Relaxed structures: FeCo5Al4

Films of FeCo5Al4 with (110) faces were cut to different thicknesses. Each has the bulk's composition, and bare surfaces. The in-plane lattice was held at the bulk's, and all atoms relaxed.

The (110) surface of FeCo5Al4 (P4/mmm), 4.0 Å film, spin-polarized, relaxed in PBEsol:
20
Lattice="14.0928 0 0 0 3.9927 0 0 0 14.9964" pbc="T T F"
Al 2.75 1.996 6.275
Al 5.622 1.996 6.312
Al 8.47 1.996 6.312
Al 11.343 1.996 6.275
Fe 0 1.996 6.48
Co 1.364 0 6.644
Co 12.729 0 6.644
Co 4.177 0 6.698
Co 7.046 0 6.678
Co 9.916 0 6.698
Co 4.177 1.996 8.298
Co 7.046 1.996 8.318
Co 9.916 1.996 8.298
Co 1.364 1.996 8.353
Co 12.729 1.996 8.353
Fe 0 0 8.516
Al 2.75 0 8.722
Al 5.622 0 8.685
Al 8.47 0 8.685
Al 11.343 0 8.722

The (110) surface of FeCo5Al4 (P4/mmm), 4.0 Å film, spin-polarized, relaxed in r2SCAN (doubtful):
20
Lattice="14.1887 0 0 0 4.0069 0 0 0 14.9964" pbc="T T F"
Al 2.741 2.003 6.287
Al 11.448 2.003 6.287
Fe 0 2.003 6.443
Al 5.702 2.003 6.369
Al 8.487 2.003 6.369
Co 1.378 0 6.635
Co 4.214 0 6.649
Co 7.094 0 6.584
Co 9.975 0 6.649
Co 12.811 0 6.635
Co 4.214 2.003 8.348
Co 9.975 2.003 8.348
Co 1.378 2.003 8.361
Co 7.094 2.003 8.412
Co 12.811 2.003 8.361
Fe 0 0 8.553
Al 5.702 0 8.628
Al 8.487 0 8.628
Al 2.741 0 8.71
Al 11.448 0 8.71

The (110) surface of FeCo5Al4 (P4/mmm), 6.0 Å film, spin-polarized, relaxed in PBEsol:
30
Lattice="14.0928 0 0 0 3.9927 0 0 0 16.9927" pbc="T T F"
Al 2.789 1.996 6.376
Al 5.63 1.996 6.425
Al 8.463 1.996 6.425
Al 11.304 1.996 6.376
Fe 0 1.996 6.536
Co 1.37 0 6.602
Co 4.214 0 6.571
Co 7.046 0 6.587
Co 9.878 0 6.571
Co 12.723 0 6.602
Fe 0 0 8.496
Al 2.828 0 8.496
Al 5.628 0 8.496
Al 8.465 0 8.496
Al 11.264 0 8.496
Co 1.36 1.996 8.496
Co 4.196 1.996 8.496
Co 7.046 1.996 8.496
Co 9.897 1.996 8.496
Co 12.732 1.996 8.496
Co 1.37 0 10.39
Co 4.214 0 10.422
Co 7.046 0 10.406
Co 9.878 0 10.422
Co 12.723 0 10.39
Fe 0 1.996 10.457
Al 2.789 1.996 10.617
Al 5.63 1.996 10.568
Al 8.463 1.996 10.568
Al 11.304 1.996 10.617

The (110) surface of FeCo5Al4 (P4/mmm), 6.0 Å film, spin-polarized, relaxed in r2SCAN (doubtful):
30
Lattice="14.1887 0 0 0 4.0069 0 0 0 16.9927" pbc="T T F"
Al 2.843 2.003 6.443
Al 11.345 2.003 6.443
Co 1.398 0 6.519
Co 4.258 0 6.516
Co 7.094 0 6.522
Co 9.931 0 6.516
Co 12.79 0 6.519
Fe 0 2.003 6.549
Al 5.681 2.003 6.469
Al 8.508 2.003 6.469
Fe 0 0 8.496
Al 2.864 0 8.496
Al 5.678 0 8.496
Al 8.511 0 8.496
Al 11.325 0 8.496
Co 1.364 2.003 8.496
Co 4.252 2.003 8.496
Co 7.094 2.003 8.496
Co 9.937 2.003 8.496
Co 12.824 2.003 8.496
Fe 0 2.003 10.444
Co 1.398 0 10.474
Co 4.258 0 10.477
Co 7.094 0 10.471
Co 9.931 0 10.477
Co 12.79 0 10.474
Al 2.843 2.003 10.549
Al 5.681 2.003 10.523
Al 8.508 2.003 10.523
Al 11.345 2.003 10.549

The (110) surface of FeCo5Al4 (P4/mmm), 8.0 Å film, spin-polarized, relaxed in PBEsol:
40
Lattice="14.0928 0 0 0 3.9927 0 0 0 18.9891" pbc="T T F"
Al 2.793 1.996 6.37
Al 5.633 1.996 6.396
Al 8.459 1.996 6.396
Al 11.3 1.996 6.37
Fe 0 1.996 6.528
Co 1.368 0 6.611
Co 4.212 0 6.58
Co 7.046 0 6.59
Co 9.88 0 6.58
Co 12.725 0 6.611
Fe 0 0 8.491
Al 2.823 0 8.506
Al 5.632 0 8.503
Al 8.46 0 8.503
Al 11.27 0 8.506
Co 1.359 1.996 8.496
Co 4.216 1.996 8.495
Co 7.046 1.996 8.5
Co 9.876 1.996 8.495
Co 12.734 1.996 8.496
Co 1.359 0 10.493
Co 4.216 0 10.494
Co 7.046 0 10.489
Co 9.876 0 10.494
Co 12.734 0 10.493
Fe 0 1.996 10.498
Al 2.823 1.996 10.483
Al 5.632 1.996 10.486
Al 8.46 1.996 10.486
Al 11.27 1.996 10.483
Co 1.368 1.996 12.378
Co 4.212 1.996 12.409
Co 7.046 1.996 12.399
Co 9.88 1.996 12.409
Co 12.725 1.996 12.378
Fe 0 0 12.461
Al 2.793 0 12.619
Al 5.633 0 12.593
Al 8.459 0 12.593
Al 11.3 0 12.619

The (110) surface of FeCo5Al4 (P4/mmm), 8.0 Å film, spin-polarized, relaxed in r2SCAN (doubtful):
40
Lattice="14.1887 0 0 0 4.0069 0 0 0 18.9891" pbc="T T F"
Al 2.834 2.003 6.441
Al 11.355 2.003 6.441
Co 1.388 0 6.507
Co 4.247 0 6.508
Co 7.094 0 6.51
Co 9.942 0 6.508
Co 12.801 0 6.507
Fe 0 2.003 6.538
Al 5.674 2.003 6.466
Al 8.515 2.003 6.466
Fe 0 0 8.475
Al 2.848 0 8.478
Al 5.672 0 8.471
Al 8.517 0 8.471
Al 11.34 0 8.478
Co 1.37 2.003 8.5
Co 4.249 2.003 8.515
Co 7.094 2.003 8.524
Co 9.94 2.003 8.515
Co 12.818 2.003 8.5
Co 1.37 0 10.489
Co 4.249 0 10.474
Co 7.094 0 10.466
Co 9.94 0 10.474
Co 12.818 0 10.489
Fe 0 2.003 10.514
Al 2.848 2.003 10.511
Al 5.672 2.003 10.518
Al 8.517 2.003 10.518
Al 11.34 2.003 10.511
Fe 0 0 12.451
Al 2.834 0 12.549
Al 5.674 0 12.523
Al 8.515 0 12.523
Al 11.355 0 12.549
Co 1.388 2.003 12.482
Co 4.247 2.003 12.481
Co 7.094 2.003 12.479
Co 9.942 2.003 12.481
Co 12.801 2.003 12.482
